Relaxed structures: Ag5SbS4

In Ag5SbS4, one Sb atom in 4 was replaced by Mg, Cd or Pb. All runs used one cell of 40 atoms, in which the atoms and the lattice relaxed.

Ag5SbS4 (Cmc21), relaxed in r2SCAN:
{"group": "Cmc2_1", "cell": {"a": 7.791, "b": 12.391, "c": 8.802}, "sites": [["Ag", "4a", 0, 0.1427, 0.5031], ["Ag", "8b", 0.1845, 0.3776, 0.3423], ["Ag", "8b", 0.1926, 0.0591, 0.1547], ["S", "4a", 0, 0.0254, 0.8511], ["S", "4a", 0, 0.4843, 0.5322], ["S", "8b", 0.2318, 0.2658, 0.1056], ["Sb", "4a", 0, 0.3268, 0.9385]]}

Mg substituting for Sb in Ag5SbS4 (Cmc21), 1 in 4, relaxed in r2SCAN:
40
Lattice="-7.7734 0 0 3.8867 -6.2125 8.6386 3.8867 6.3591 8.7386" pbc="T T T"
S 0 0.435 1.347
Ag -6.298 -0.872 2.921
Ag -1.476 -0.872 2.921
S -3.887 -0.2 3.99
Ag 0 1.848 4.482
Sb -3.887 2.138 4.922
S 0 -0.372 5.615
Ag -2.473 -1.436 5.695
Ag 2.473 -1.436 5.695
Ag -1.445 0.974 7.177
Ag 1.445 0.974 7.177
S -2.088 -2.842 7.722
S 2.088 -2.842 7.722
S -1.968 3.331 7.851
S 1.968 3.331 7.851
S 0 -5.874 8.444
S -3.887 0.244 8.366
Ag 0 -1.718 8.622
Mg 0 4.314 8.683
Ag 3.887 4.689 8.821
Sb 3.887 -2.073 9.199
S 0 0.314 10.015
Ag -2.419 1.542 9.997
Ag 2.419 1.542 9.997
Ag -1.416 -4.663 10.112
Ag 1.416 -4.663 10.112
Ag -1.509 -0.687 11.753
Ag 1.509 -0.687 11.753
S -1.825 -3.255 12.128
S 1.825 -3.255 12.128
S -2.067 2.975 12.055
S 2.067 2.975 12.055
S 3.887 -0.12 12.851
Ag 0 1.856 13.017
Sb 3.887 2.28 13.555
S 0 -0.174 14.4
Ag 2.439 -1.376 14.552
Ag 5.335 -1.376 14.552
Ag 1.485 0.943 16.125
Ag 6.288 0.943 16.125

Mg substituting for Sb in Ag5SbS4 (Cmc21), 1 in 4, relaxed in PBEsol:
40
Lattice="-7.6685 0 0 3.8342 -6.1308 8.3392 3.8342 6.264 8.4274" pbc="T T T"
S 0 0.502 1.276
Ag -6.211 -0.903 2.737
Ag -1.458 -0.903 2.737
S -3.834 -0.183 3.79
Ag 0 2.023 4.512
Sb -3.834 2.123 4.834
S 0 -0.349 5.315
Ag -2.435 -1.413 5.456
Ag 2.435 -1.413 5.456
Ag -1.441 0.926 6.911
Ag 1.441 0.926 6.911
S -2.049 -2.824 7.434
S 2.049 -2.824 7.434
S -1.962 3.259 7.601
S 1.962 3.259 7.601
S 0 -5.791 8.08
S -3.834 0.215 8.06
Ag 0 -1.759 8.341
Mg 0 4.226 8.501
Ag 3.834 4.621 8.565
Sb 3.834 -2.081 8.968
S 0 0.331 9.591
Ag -1.392 -4.598 9.742
Ag 1.392 -4.598 9.742
Ag -2.398 1.505 9.665
Ag 2.398 1.505 9.665
Ag -1.482 -0.683 11.322
Ag 1.482 -0.683 11.322
S -1.817 -3.183 11.7
S 1.817 -3.183 11.7
S -2.011 2.929 11.661
S 2.011 2.929 11.661
S 3.834 -0.108 12.389
Ag 0 1.812 12.642
Sb 3.834 2.267 13.206
S 0 -0.297 13.857
Ag 2.434 -1.405 14.039
Ag 5.235 -1.405 14.039
Ag 1.456 0.944 15.479
Ag 6.213 0.944 15.479

Cd substituting for Sb in Ag5SbS4 (Cmc21), 1 in 4, relaxed in r2SCAN:
40
Lattice="-7.7811 0 0 3.8906 -6.2383 8.6025 3.8906 6.4059 8.7176" pbc="T T T"
S 0 0.458 1.345
Ag -6.296 -0.917 2.847
Ag -1.485 -0.917 2.847
S -3.891 -0.197 3.938
Ag 0 1.87 4.482
Sb -3.891 2.124 4.913
Ag -2.472 -1.429 5.642
Ag 2.472 -1.429 5.642
S 0 -0.363 5.585
Ag -1.447 0.962 7.164
Ag 1.447 0.962 7.164
S -2.093 -2.831 7.676
S 2.093 -2.831 7.676
S -2.036 3.321 7.827
S 2.036 3.321 7.827
S 0 -5.813 8.407
S -3.891 0.238 8.351
Ag 0 -1.727 8.588
Cd 0 4.362 8.697
Ag 3.891 4.765 8.806
Sb 3.891 -2.08 9.163
S 0 0.302 9.984
Ag -2.416 1.535 9.98
Ag 2.416 1.535 9.98
Ag -1.423 -4.648 10.089
Ag 1.423 -4.648 10.089
Ag -1.515 -0.678 11.729
Ag 1.515 -0.678 11.729
S -2.071 2.995 12.021
S 2.071 2.995 12.021
S -1.829 -3.252 12.11
S 1.829 -3.252 12.11
S 3.891 -0.104 12.838
Ag 0 1.893 12.99
Sb 3.891 2.306 13.526
S 0 -0.15 14.362
Ag 2.422 -1.376 14.516
Ag 5.359 -1.376 14.516
Ag 1.481 1.014 16.051
Ag 6.3 1.014 16.051

Cd substituting for Sb in Ag5SbS4 (Cmc21), 1 in 4, relaxed in PBEsol:
40
Lattice="-7.6697 0 0 3.8348 -6.1461 8.3208 3.8348 6.3149 8.4348" pbc="T T T"
S 0 0.524 1.294
Ag -6.203 -0.93 2.695
Ag -1.467 -0.93 2.695
S -3.835 -0.178 3.763
Ag 0 2.022 4.519
Sb -3.835 2.108 4.844
S 0 -0.343 5.318
Ag -2.433 -1.409 5.425
Ag 2.433 -1.409 5.425
Ag -1.443 0.921 6.92
Ag 1.443 0.921 6.92
S -2.052 -2.811 7.41
S 2.052 -2.811 7.41
S -2.029 3.258 7.599
S 2.029 3.258 7.599
S 0 -5.72 8.076
S -3.835 0.218 8.068
Ag 0 -1.767 8.329
Cd 0 4.293 8.471
Ag 3.835 4.742 8.53
Sb 3.835 -2.085 8.954
S 0 0.315 9.59
Ag -1.399 -4.572 9.75
Ag 1.399 -4.572 9.75
Ag -2.392 1.503 9.674
Ag 2.392 1.503 9.674
Ag -1.487 -0.666 11.332
Ag 1.487 -0.666 11.332
S -2.015 2.96 11.648
S 2.015 2.96 11.648
S -1.819 -3.171 11.715
S 1.819 -3.171 11.715
S 3.835 -0.083 12.408
Ag 0 1.878 12.651
Sb 3.835 2.307 13.198
S 0 -0.246 13.853
Ag 2.416 -1.396 14.032
Ag 5.253 -1.396 14.032
Ag 1.455 1.015 15.456
Ag 6.215 1.015 15.456

Pb substituting for Sb in Ag5SbS4 (Cmc21), 1 in 4, relaxed in r2SCAN:
40
Lattice="-7.7838 0 0 3.8919 -6.238 8.6942 3.8919 6.281 8.7249" pbc="T T T"
S 0 0.333 1.276
Ag -6.311 -0.806 2.985
Ag -1.473 -0.806 2.985
S -3.892 -0.19 4.034
Ag 0 1.77 4.41
Sb -3.892 2.167 4.894
S 0 -0.413 5.62
Ag -2.481 -1.479 5.716
Ag 2.481 -1.479 5.716
Ag -1.456 0.919 7.19
Ag 1.456 0.919 7.19
S -2.09 -2.864 7.759
S 2.09 -2.864 7.759
S -1.886 3.305 7.779
S 1.886 3.305 7.779
S 0 -5.938 8.396
S -3.892 0.224 8.38
Ag 0 -1.712 8.631
Ag 3.892 4.495 8.734
Sb 3.892 -2.092 9.228
Pb 0 4.075 9.499
S 0 0.311 10.041
Ag -2.444 1.502 10.038
Ag 2.444 1.502 10.038
Ag -1.414 -4.725 10.085
Ag 1.414 -4.725 10.085
Ag -1.497 -0.77 11.753
Ag 1.497 -0.77 11.753
S -1.83 -3.332 12.118
S 1.83 -3.332 12.118
S -2.091 2.91 12.122
S 2.091 2.91 12.122
S 3.892 -0.204 12.833
Ag 0 1.802 13.045
Sb 3.892 2.166 13.616
S 0 -0.268 14.389
Ag 2.472 -1.436 14.555
Ag 5.312 -1.436 14.555
Ag 1.487 0.844 16.109
Ag 6.297 0.844 16.109

Pb substituting for Sb in Ag5SbS4 (Cmc21), 1 in 4, relaxed in PBEsol:
40
Lattice="-7.6903 0 0 3.8452 -6.1384 8.3928 3.8452 6.1762 8.4192" pbc="T T T"
S 0 0.395 1.199
Ag -6.238 -0.816 2.829
Ag -1.452 -0.816 2.829
S -3.845 -0.167 3.867
Ag 0 1.887 4.422
Sb -3.845 2.163 4.837
S 0 -0.432 5.357
Ag -2.455 -1.462 5.498
Ag 2.455 -1.462 5.498
Ag -1.447 0.883 6.914
Ag 1.447 0.883 6.914
S -2.052 -2.84 7.497
S 2.052 -2.84 7.497
S -1.882 3.234 7.518
S 1.882 3.234 7.518
S 0 -5.86 8.052
S -3.845 0.207 8.08
Ag 0 -1.739 8.378
Ag 3.845 4.402 8.498
Sb 3.845 -2.081 9.018
Pb 0 4 9.247
S 0 0.359 9.622
Ag -1.391 -4.651 9.721
Ag 1.391 -4.651 9.721
Ag -2.427 1.5 9.695
Ag 2.427 1.5 9.695
Ag -1.482 -0.769 11.28
Ag 1.482 -0.769 11.28
S -1.824 -3.259 11.703
S 1.824 -3.259 11.703
S -2.045 2.871 11.738
S 2.045 2.871 11.738
S 3.845 -0.191 12.348
Ag 0 1.775 12.657
Sb 3.845 2.134 13.272
S 0 -0.364 13.841
Ag 2.455 -1.454 14.008
Ag 5.236 -1.454 14.008
Ag 1.468 0.845 15.467
Ag 6.222 0.845 15.467
